Relaxed structures: Cu2InAl3

Films of Cu2InAl3 with (110) faces were cut to different thicknesses. Each has the bulk's composition, and bare surfaces. Indices refer to the conventional cell of the ordered crystal (Fmm2). On the tetragonal axes of the simpler crystal in which Al and In aren't told apart, (110) is of the type {112}. The in-plane lattice was held at the bulk's, and all atoms relaxed.

The (110) surface of Cu2InAl3 (Fmm2), 4.3 Å film, relaxed in PBEsol (GPAW):
12
Lattice="5.0359 0 0 0 8.6671 0 0 0 16.5521" pbc="T T F"
In 1.174 1.468 6.666
Al 2.423 4.399 6.887
Cu 3.683 2.328 7.22
Al 1.286 6.996 7.175
Cu 3.747 6.438 7.276
Al 5.03 4.373 8.111
Al 3.669 0.039 8.441
Cu 4.953 2.104 9.276
Cu 5.017 6.662 9.333
Al 2.378 2.662 9.377
Al 1.24 0.065 9.665
In 2.49 5.801 9.886

The (110) surface of Cu2InAl3 (Fmm2), 6.5 Å film, relaxed in PBEsol (GPAW):
18
Lattice="5.0359 0 0 0 8.6671 0 0 0 18.7097" pbc="T T F"
Al 2.431 4.372 6.742
In 1.201 1.339 6.978
Al 1.233 7.052 7.135
Cu 3.727 6.528 7.199
Cu 3.685 2.279 7.263
Al 5.014 4.378 7.872
Al 3.648 0.054 8.588
Cu 4.96 2.207 9.355
Al 2.442 2.848 9.355
In 2.442 5.639 9.355
Cu 4.96 6.64 9.355
Al 1.236 0.054 10.122
Al 4.906 4.378 10.838
Cu 1.2 2.279 11.446
Cu 1.158 6.528 11.511
Al 3.652 7.052 11.574
In 3.683 1.339 11.732
Al 2.453 4.372 11.967

The (110) surface of Cu2InAl3 (Fmm2), 8.6 Å film, relaxed in PBEsol (GPAW):
24
Lattice="5.0359 0 0 0 8.6671 0 0 0 20.8673" pbc="T T F"
Al 2.461 4.402 6.823
In 1.172 1.351 6.893
Al 1.247 6.977 7.162
Cu 3.667 2.273 7.252
Cu 3.726 6.515 7.282
Al 5.025 4.369 7.773
Al 3.643 0.056 8.537
Cu 4.989 2.248 9.297
Al 2.4 2.844 9.316
Cu 4.986 6.62 9.369
In 2.473 5.63 9.515
Al 1.195 0.049 10.084
Al 4.91 4.382 10.784
In 3.633 1.296 11.353
Cu 1.12 2.286 11.499
Cu 1.117 6.582 11.57
Al 3.705 7.177 11.551
Al 2.462 4.39 12.33
Al 1.08 0.035 13.094
Cu 2.38 2.182 13.586
Cu 2.439 6.607 13.616
Al 4.858 2.644 13.705
Al 3.644 0.069 14.044
In 4.933 5.685 13.974
